Relaxed structures: Nb2NiAl3

In Nb2NiAl3, every Ni atom was replaced by Ir or Pt. Each began in the structure of Nb2NiAl3, and the atoms and the lattice relaxed within its symmetry.

Nb2PtAl3 (P63/mmc), held on the lattice of Nb2NiAl3, relaxed in r2SCAN (VASP):
{"group": "P6_3/mmc", "cell": {"a": 5.123, "c": 7.787}, "sites": [["Al", "6h", 0.1718, 0.3436, 0.75], ["Nb", "4f", "1/3", "2/3", 0.0724], ["Pt", "2a", 0, 0, 0]]}

Nb2PtAl3 (P63/mmc), held on the lattice of Nb2NiAl3, relaxed in PBEsol (GPAW):
{"group": "P6_3/mmc", "cell": {"a": 5.117, "c": 7.735}, "sites": [["Al", "6h", 0.1724, 0.3448, 0.75], ["Nb", "4f", "1/3", "2/3", 0.0728], ["Pt", "2a", 0, 0, 0]]}
